Crystal record: B6N5P (R3)

The starting structure is that of BN (P6_3mc), with 1/6 of the N replaced by P in one ordered arrangement.

VASP relaxed the cell in PBEsol, with PBE PAW potentials (B, N, P), a 520 eV cutoff, Gaussian smearing of 0.02 eV. That geometry also served for G0W0@PBEsol (VASP). A copy was also relaxed with the machine-learned potential PET-OMat-S.

Computing times, on virtual CPUs of a shared server
Method | k-points | One run
PBEsol (VASP) | 6×6×6 | not given
GLLB-SC (GPAW) | 6×6×6 | 2.5 min on 2 CPUs
HSE06@PBE (GPAW) | 4×4×4 | 4.3 min on 2 CPUs
G0W0@PBEsol (VASP) | 3×3×3 | not given
PET-OMat-S | n/a | under 1 s on 1 CPU
One run is the wall time to compute the 12-atom cell from scratch, at fixed geometry with those k-points, plus any analysis of its bands, orbitals and charges, which differs between methods.

The G0W0@PBEsol gap is rough, as its k-mesh is coarse. The formation energy's elemental references include orthorhombic P.

Trigonal, R3 (No. 146, hexagonal axes), with a = 4.618 Å, c = 13.255 Å
B 9b (0.0416, 0.3376, 0.3296), 3a (0, 0, 0.4978), 3a (0, 0, 0.1783), 3a (0, 0, 0.8352)
N 9b (0.0113, 0.3398, 0.2090), 3a (0, 0, 0.3725), 3a (0, 0, 0.7092)
P 3a (0, 0, 0.0411)

Property | Method and value
Band gap (eV) | PBEsol gives 3.44, G0W0@PBEsol gives 4.86
Formation energy (eV/atom) | PBEsol gives −0.874, PET-OMat-S gives −0.777
Volume per atom (Å³) | PBEsol gives 6.80, PET-OMat-S gives 6.89
Mean static permittivity | PBEsol gives 7.8
Bulk modulus (GPa) | PBEsol gives 317, PET-OMat-S gives 301

In PBEsol the gap is indirect; the valence edge is mainly N p, B p and P p; the conduction edge is mainly B p and N p. The tight-binding model GFN1-xTB disagrees on the band gap, giving 6.18 eV.

At 0 K, PBEsol finds no imaginary vibration at the zone centre.